Crystal record: In2GaAl2B3P8 (P222)

In2GaAl2B3P8 was derived from Ga3Al2B3P8 (P222; itself made from Ga3AlN4 by substitution) by replacing 66.7% of the Ga by In in an ordered pattern.

VASP relaxed the cell in r2SCAN, with PBE PAW potentials (B, Al, P, Ga_d, In_d), a 520 eV cutoff, Gaussian smearing of 0.02 eV. That geometry also served for the hybrid HSE06 (VASP). A copy was also relaxed with PBEsol (VASP).

Computing times, on virtual CPUs of a shared Intel Xeon server
Method | k-points | One run
r2SCAN (VASP) | 5×5×2 | 4.2 min on 2 CPUs
PBEsol (VASP) | 5×5×2 | 4 min on 1 CPU
MGGAC (VASP) | 5×5×2 | 21 min on 1 CPU
HSE06 (VASP) | 3×3×1 | 86 s on 6 CPUs
DD-RSH-CAM (VASP) | 3×3×1 | 84 s on 6 CPUs
One run is the wall time to compute the 16-atom cell from scratch, at fixed geometry with those k-points, plus any analysis of its bands, orbitals and charges, which differs between methods. One run of DD-RSH-CAM (VASP) leaves out the run for its permittivity.

The formation energy's elemental references include orthorhombic P.

The crystal is orthorhombic (P222). Its primitive cell in fractional coordinates:
a, b, c = 5.144, 5.17, 10.795 Å; α, β, γ = 90°, 90°, 90°
B 0.5 0 0
B 0 0.5 0
B 0.5 0 0.5
Al 0 0 0.756
Al 0 0 0.244
P 0.7629 0.2459 0.0987
P 0.2371 0.7541 0.0987
P 0.7629 0.7541 0.9013
P 0.2371 0.2459 0.9013
P 0.733 0.2118 0.6111
P 0.267 0.7882 0.6111
P 0.733 0.7882 0.3889
P 0.267 0.2118 0.3889
In 0.5 0.5 0.7545
In 0.5 0.5 0.2455
Ga 0 0.5 0.5

Property | r2SCAN | HSE06 | PBEsol
Band gap (eV) | 0.86 | 1.34 | 0.48
Formation energy (eV/atom) | −0.241 | n/a | −0.147
Volume per atom (Å³) | 17.94 | n/a | 17.72
Harmonic-mean electron mass (m_e) | 0.401 | n/a | 0.347
Harmonic-mean hole mass (m_e) | 0.27 | n/a | 0.26

In r2SCAN the valence edge is mainly P p; the conduction edge is mainly B p and P s.

At 0 K, the machine-learned potential MACE-MPA-0 finds no imaginary vibration in a supercell of 64 atoms. Its r2SCAN energy of mixing from Ga3Al2B3P8 and In3Al2B3P8 in the P222 structure is +13 meV/atom.